Relaxed structures: WMo2ReS8

In WMo2ReS8, every Mo atom was replaced by Ti, V or Nb. Each began in the structure of WMo2ReS8, and the atoms and the lattice relaxed within its symmetry.

WTi2ReS8 (Pmm2), relaxed in rev-vdW-DF2 (Quantum ESPRESSO):
{"group": "Pmm2", "cell": {"a": 3.2, "b": 12.146, "c": 5.635}, "sites": [["Re", "1b", 0, 0.5, 0.6639], ["S", "2g", 0, 0.1256, 0.667], ["S", "2g", 0, 0.3731, 0.3388], ["S", "2h", 0.5, 0.1292, 0.1651], ["S", "2h", 0.5, 0.3759, 0.8292], ["Ti", "1a", 0, 0, 0.3183], ["Ti", "1d", 0.5, 0.5, 0.1773], ["W", "1c", 0.5, 0, 0.8403]]}

WV2ReS8 (Pmm2), relaxed in rev-vdW-DF2 (Quantum ESPRESSO):
{"group": "Pmm2", "cell": {"a": 3.141, "b": 12.103, "c": 5.454}, "sites": [["Re", "1b", 0, 0.5, 0.6648], ["S", "2g", 0, 0.1272, 0.66], ["S", "2g", 0, 0.3749, 0.329], ["S", "2h", 0.5, 0.1255, 0.174], ["S", "2h", 0.5, 0.3741, 0.8381], ["V", "1a", 0, 0, 0.3301], ["V", "1d", 0.5, 0.5, 0.1668], ["W", "1c", 0.5, 0, 0.8361]]}

WNb2ReS8 (Pmm2), relaxed in rev-vdW-DF2 (Quantum ESPRESSO):
{"group": "Pmm2", "cell": {"a": 3.225, "b": 12.235, "c": 5.593}, "sites": [["Nb", "1a", 0, 0, 0.3292], ["Nb", "1d", 0.5, 0.5, 0.1674], ["Re", "1b", 0, 0.5, 0.6639], ["S", "2g", 0, 0.1272, 0.6715], ["S", "2g", 0, 0.3702, 0.3418], ["S", "2h", 0.5, 0.13, 0.1621], ["S", "2h", 0.5, 0.3737, 0.8258], ["W", "1c", 0.5, 0, 0.837]]}

WV2ReS8 (Pmm2), held on the lattice of WMo2ReS8, relaxed in r2SCAN+D3(BJ) (VASP):
{"group": "Pmm2", "cell": {"a": 3.164, "b": 12.316, "c": 5.504}, "sites": [["Re", "1b", 0, 0.5, 0.665], ["S", "2g", 0, 0.1229, 0.6606], ["S", "2g", 0, 0.3786, 0.3294], ["S", "2h", 0.5, 0.1219, 0.1733], ["S", "2h", 0.5, 0.3779, 0.838], ["V", "1a", 0, 0, 0.3284], ["V", "1d", 0.5, 0.5, 0.1663], ["W", "1c", 0.5, 0, 0.8376]]}

WV2ReS8 (Pmm2), held on the lattice of WMo2ReS8, relaxed in rev-vdW-DF2 (Quantum ESPRESSO):
{"group": "Pmm2", "cell": {"a": 3.156, "b": 12.351, "c": 5.493}, "sites": [["Re", "1b", 0, 0.5, 0.665], ["S", "2g", 0, 0.1243, 0.6599], ["S", "2g", 0, 0.3776, 0.3296], ["S", "2h", 0.5, 0.1227, 0.1734], ["S", "2h", 0.5, 0.3769, 0.8382], ["V", "1a", 0, 0, 0.3297], ["V", "1d", 0.5, 0.5, 0.167], ["W", "1c", 0.5, 0, 0.8361]]}
